HfMoC (R3m)

HfMoC was built from HfTiC (R3m; itself made from Ti2C by substitution) by replacing Ti by Mo.

How was it computed?
PBEsol: plane-wave DFT, gave the structure
PET-OMAD-S: machine-learned potential, relaxed for itself

Computing times, on virtual CPUs of a shared Intel Xeon (Granite Rapids) server
Method | k-points | One run
PBEsol | 14×14×14 | 78 s on 1 CPU
r2SCAN | 14×14×14 | 89 s on 1 CPU
PET-OMAD-S | n/a | under 1 s on 1 CPU
One run is the wall time to compute the 3-atom cell from scratch, at fixed geometry with those k-points, plus any analysis of its bands, orbitals and charges, which differs between methods.

The formation energy's elemental references include diamond-cubic C. The plasma energy is the unscreened one, from the bands' slopes on the Fermi surface, which was sampled on a fine grid of its own, and not on the k-mesh. It is not the plasmon's energy, which is shifted by transitions between bands. Among metals that have been measured, Drude fits to optical data mostly come within 10% of such values for simple and noble metals. They are up to about 40% lower for transition metals and their compounds, and lower still for strongly correlated ones. The mean over directions is a root mean square. Spin-orbit coupling can matter with Hf: in tests on metals with 5d elements, it lowered the plasma energy by 5% typically and 17% at most. The product ρλ of resistivity and mean free path follows from the Fermi surface alone, which was sampled on a fine grid of its own, and not on the k-mesh. It assumes one mean free path λ for all electrons, and gives neither ρ nor λ by itself. The smaller it is, the less resistivity a thin film's or wire's surfaces add. As a guide to real films it is rough: among metals that have been measured, fits to resistivity against thickness match it for some, and are larger for most, at times tenfold. The mean over directions is a harmonic one. Spin-orbit coupling can matter with Hf: in tests on W and Pt, it raised ρλ by 10 to 25%.

Where are the atoms?
The crystal is trigonal (R3m). Its primitive cell in fractional coordinates:
a, b, c = 3.143, 3.143, 5.199 Å; α, β, γ = 90°, 107.59°, 120°
C 0.9877 0.4938 0.4815
Mo 0.5096 0.7548 0.2644
Hf 0.5027 0.2514 0.7541

What does the calculation predict?
Property | Method and value
Formation energy (eV/atom) | PBEsol gives −0.425, PET-OMAD-S gives −0.454
Volume per atom (Å³) | PBEsol gives 13.89, PET-OMAD-S gives 13.87
Drude plasma energy (mean over directions), in eV | PBEsol gives 3.87
Resistivity times mean free path, ρλ (mean over directions), in 10⁻¹⁶ Ω m² | PBEsol gives 12.4

It has no band gap in PBEsol, and the states at the Fermi level are mainly Mo d and Hf d.

What is known of its stability?
At 0 K, PBEsol finds almost no stiffness against one strain.